Computed properties of LaIr2SiGe (I212121)

LaIr2SiGe was derived from LaIr2Ge2 (P4/nmm) by replacing 50% of the Ge by Si in an ordered pattern.

The geometry is from r2SCAN (VASP, 500 eV cutoff) under symmetry constraints. Values from PBEsol (VASP) and the machine-learned potential PET-MAD-S 1.6 follow a separate relaxation.

Computing times, on virtual CPUs of a shared Intel Xeon server
Method | k-points | One run
r2SCAN (VASP) | 5×5×5 | not given
r2SCAN (GPAW) | 5×5×5 | 9.1 h on 8 CPUs
PBEsol (VASP) | 5×5×5 | not given
PET-MAD-S 1.6 | n/a | under 1 s on 1 CPU
One run is the wall time to compute the 20-atom cell from scratch, at fixed geometry with those k-points, plus any analysis of its bands, orbitals and charges, which differs between methods.

The density of states is a broadened average over interpolated bands, and can be 20% or more from the value at the Fermi level itself. The k-mesh alone can make changes of about 3% in the density of states, so its trend here is hardly resolved.

Method | Formation energy (eV/atom) | Volume per atom (Å³) | Bulk modulus (GPa) | Density of states within 0.4 eV of E_F (states/eV per atom)
r2SCAN | −1.004 | 18.17 | n/a | 0.50
PBEsol | −0.935 | 17.83 | n/a | 0.54
PET-MAD-S 1.6 | −0.991 | 18.13 | 135 | n/a

It has no band gap in r2SCAN.

At 0 K, PET-MAD-S 1.6 finds no imaginary vibration at the zone centre.

The crystal is orthorhombic (I212121). Its primitive cell in fractional coordinates:
a, b, c = 6.014, 5.999, 10.933 Å; α, β, γ = 105.92°, 105.97°, 90°
Ge 0.25 0.2434 0.5
Ge 0.75 0.7566 0.5
Ge 0.6848 0.6848 0.8695
Ge 0.8152 0.3152 0.1305
Si 0.25 0.7545 0.5
Si 0.75 0.2455 0.5
Si 0.187 0.187 0.8741
Si 0.313 0.813 0.1259
La 0.877 0.877 0.254
La 0.3785 0.3785 0.2571
La 0.623 0.123 0.746
La 0.1215 0.6215 0.7429
Ir 0.0072 0 0
Ir 0.4928 0.5 0
Ir 0.0072 0.5 0
Ir 0.4928 0 0
Ir 0.0661 0.0661 0.6321
Ir 0.5602 0.5602 0.6203
Ir 0.4339 0.9339 0.3679
Ir 0.9398 0.4398 0.3797